Relaxed structures: FeRh5Ga4

Films of FeRh5Ga4 were cut with (110) or (101) faces. Each has the bulk's composition, and bare surfaces. Indices refer to the conventional cell of the ordered crystal (P4/mmm). On the cubic axes of the simpler crystal in which Fe and Ga aren't told apart, (110) is of the type {110} and (101) is of the type {510}. The in-plane lattice was held at the bulk's, and all atoms relaxed.

FeRh5Ga4 (P4/mmm), spin-polarized, relaxed in PBEsol:
{"group": "P4/mmm", "cell": {"a": 2.985, "c": 14.944}, "sites": [["Fe", "1a", 0, 0, 0], ["Ga", "2g", 0, 0, 0.1969], ["Ga", "2g", 0, 0, 0.3992], ["Rh", "1d", 0.5, 0.5, 0.5], ["Rh", "2h", 0.5, 0.5, 0.1004], ["Rh", "2h", 0.5, 0.5, 0.3]]}

The (110) surface of FeRh5Ga4 (P4/mmm), 8.4 Å film, spin-polarized, relaxed in r2SCAN:
40
Lattice="14.9813 0 0 0 4.2429 0 0 0 19.3328" pbc="T T F"
Ga 2.952 2.121 6.302
Ga 12.029 2.121 6.302
Ga 5.98 2.121 6.359
Ga 9.001 2.121 6.359
Fe 0 2.121 6.465
Rh 1.504 0 6.608
Rh 4.486 0 6.594
Rh 7.491 0 6.6
Rh 10.495 0 6.594
Rh 13.477 0 6.608
Fe 0 0 8.602
Ga 2.986 0 8.609
Ga 5.985 0 8.6
Ga 8.996 0 8.6
Ga 11.995 0 8.609
Rh 1.48 2.121 8.613
Rh 4.485 2.121 8.643
Rh 10.496 2.121 8.643
Rh 13.501 2.121 8.613
Rh 7.491 2.121 8.652
Rh 1.48 0 10.72
Rh 4.485 0 10.69
Rh 7.491 0 10.68
Rh 10.496 0 10.69
Rh 13.501 0 10.72
Fe 0 2.121 10.731
Ga 2.986 2.121 10.724
Ga 5.985 2.121 10.733
Ga 8.996 2.121 10.733
Ga 11.995 2.121 10.724
Rh 1.504 2.121 12.725
Rh 4.486 2.121 12.739
Rh 7.491 2.121 12.732
Rh 10.495 2.121 12.739
Rh 13.477 2.121 12.725
Fe 0 0 12.867
Ga 2.952 0 13.03
Ga 5.98 0 12.974
Ga 9.001 0 12.974
Ga 12.029 0 13.03

The (110) surface of FeRh5Ga4 (P4/mmm), 8.4 Å film, spin-polarized, relaxed in PBEsol:
40
Lattice="14.944 0 0 0 4.2213 0 0 0 19.3328" pbc="T T F"
Ga 2.924 2.111 6.312
Ga 12.02 2.111 6.312
Ga 5.959 2.111 6.365
Ga 8.985 2.111 6.365
Fe 0 2.111 6.492
Rh 1.488 0 6.629
Rh 4.466 0 6.604
Rh 7.472 0 6.608
Rh 10.478 0 6.604
Rh 13.456 0 6.629
Fe 0 0 8.607
Ga 2.97 0 8.618
Ga 5.968 0 8.604
Ga 8.976 0 8.604
Ga 11.974 0 8.618
Rh 1.468 2.111 8.614
Rh 4.474 2.111 8.643
Rh 10.47 2.111 8.643
Rh 13.476 2.111 8.614
Rh 7.472 2.111 8.652
Rh 1.468 0 10.719
Rh 4.474 0 10.69
Rh 7.472 0 10.681
Rh 10.47 0 10.69
Rh 13.476 0 10.719
Fe 0 2.111 10.726
Ga 2.97 2.111 10.715
Ga 5.968 2.111 10.729
Ga 8.976 2.111 10.729
Ga 11.974 2.111 10.715
Rh 1.488 2.111 12.704
Rh 4.466 2.111 12.729
Rh 7.472 2.111 12.725
Rh 10.478 2.111 12.729
Rh 13.456 2.111 12.704
Fe 0 0 12.841
Ga 2.924 0 13.021
Ga 5.959 0 12.967
Ga 8.985 0 12.967
Ga 12.02 0 13.021

The (101) surface of FeRh5Ga4 (P4/mmm), 11.7 Å film, spin-polarized, relaxed in r2SCAN:
40
Lattice="15.2788 0 0 0 3.0002 0 0 0 24.1221" pbc="T T F"
Ga 8.706 0 6.598
Rh 1.045 1.5 6.645
Ga 11.962 0 7.093
Rh 4.122 1.5 7.255
Fe 14.548 0 7.455
Rh 7.138 1.5 7.751
Ga 2.345 0 8.133
Rh 10.127 1.5 8.116
Ga 5.319 0 8.764
Rh 12.969 1.5 8.896
Ga 8.273 0 9.425
Rh 0.548 1.5 9.386
Ga 11.205 0 10.003
Rh 3.506 1.5 10.065
Fe 14.135 0 10.595
Rh 6.466 1.5 10.611
Ga 1.714 0 11.116
Rh 9.423 1.5 11.141
Ga 4.692 0 11.758
Rh 12.334 1.5 11.781
Rh 0.01 1.5 12.342
Ga 7.651 0 12.364
Ga 10.63 0 13.006
Rh 2.921 1.5 12.981
Fe 13.488 0 13.527
Rh 5.878 1.5 13.511
Ga 1.139 0 14.119
Rh 8.838 1.5 14.057
Ga 4.071 0 14.697
Rh 11.796 1.5 14.736
Rh 14.654 1.5 15.226
Ga 7.025 0 15.359
Ga 9.999 0 15.989
Rh 2.217 1.5 16.006
Rh 5.206 1.5 16.371
Fe 13.075 0 16.667
Rh 8.222 1.5 16.867
Ga 0.382 0 17.029
Ga 3.638 0 17.524
Rh 11.299 1.5 17.477

The (101) surface of FeRh5Ga4 (P4/mmm), 11.7 Å film, spin-polarized, relaxed in PBEsol:
40
Lattice="15.2392 0 0 0 2.9849 0 0 0 24.1221" pbc="T T F"
Ga 8.691 0 6.605
Rh 1.024 1.492 6.693
Ga 11.971 0 7.112
Rh 4.097 1.492 7.259
Fe 14.51 0 7.513
Rh 7.111 1.492 7.755
Rh 10.11 1.492 8.122
Ga 2.34 0 8.166
Ga 5.301 0 8.769
Rh 12.938 1.492 8.937
Ga 8.253 0 9.422
Rh 0.529 1.492 9.395
Ga 11.168 0 10.009
Rh 3.495 1.492 10.073
Fe 14.098 0 10.624
Rh 6.445 1.492 10.611
Ga 1.706 0 11.122
Rh 9.389 1.492 11.142
Ga 4.683 0 11.763
Rh 12.291 1.492 11.778
Rh 0.021 1.492 12.344
Ga 7.629 0 12.359
Ga 10.606 0 13.001
Rh 2.923 1.492 12.98
Fe 13.454 0 13.498
Rh 5.867 1.492 13.511
Rh 8.817 1.492 14.049
Ga 1.144 0 14.114
Ga 4.059 0 14.7
Rh 11.783 1.492 14.727
Rh 14.613 1.492 15.185
Ga 7.011 0 15.353
Ga 9.972 0 15.956
Rh 2.202 1.492 16
Rh 5.201 1.492 16.367
Fe 13.041 0 16.609
Rh 8.215 1.492 16.863
Ga 0.341 0 17.01
Rh 11.288 1.492 17.429
Ga 3.621 0 17.518
